Relaxed structures: GaTe

In GaTe, one Ga atom in 18 was replaced by Si, Zn or Cd. All runs used one cell of 36 atoms, in which the atoms and the lattice relaxed.

GaTe (P-3m1), relaxed in PBE (GPAW):
{"group": "P-3m1", "cell": {"a": 4.096, "c": 7.194}, "sites": [["Ga", "1a", 0, 0, 0], ["Ga", "1b", 0, 0, 0.5], ["Te", "2d", "1/3", "2/3", 0.2512]]}

Si substituting for Ga in GaTe (P-3m1), 1 in 18, relaxed in PBE (GPAW):
{"group": "R-3m", "cell": {"a": 12.279, "c": 21.515}, "sites": [["Ga", "3b", 0, 0, 0.5], ["Ga", "6c", 0, 0, 0.169], ["Ga", "6c", 0, 0, 0.3339], ["Ga", "18f", 0, 0.3322, 0], ["Ga", "18g", 0, 0.3325, 0.5], ["Si", "3a", 0, 0, 0], ["Te", "18h", 0.1081, 0.2163, 0.9187], ["Te", "18h", 0.111, 0.5555, 0.2499], ["Te", "18h", 0.1111, 0.2222, 0.2508]]}

Zn substituting for Ga in GaTe (P-3m1), 1 in 18, relaxed in PBE (GPAW):
{"group": "R-3m", "cell": {"a": 12.265, "c": 21.466}, "sites": [["Ga", "3b", 0, 0, 0.5], ["Ga", "6c", 0, 0, 0.166], ["Ga", "6c", 0, 0, 0.3331], ["Ga", "18f", 0, 0.3339, 0], ["Ga", "18g", 0, 0.3352, 0.5], ["Te", "18h", 0.11, 0.555, 0.917], ["Te", "18h", 0.1102, 0.2205, 0.9183], ["Te", "18h", 0.111, 0.2221, 0.5827], ["Zn", "3a", 0, 0, 0]]}

Cd substituting for Ga in GaTe (P-3m1), 1 in 18, relaxed in PBE (GPAW):
{"group": "R-3m", "cell": {"a": 12.318, "c": 21.524}, "sites": [["Cd", "3a", 0, 0, 0], ["Ga", "3b", 0, 0, 0.5], ["Ga", "6c", 0, 0, 0.1658], ["Ga", "6c", 0, 0, 0.3324], ["Ga", "18f", 0, 0.335, 0], ["Ga", "18g", 0, 0.3328, 0.5], ["Te", "18h", 0.1065, 0.5533, 0.5825], ["Te", "18h", 0.1087, 0.5544, 0.9167], ["Te", "18h", 0.1108, 0.2216, 0.5833]]}
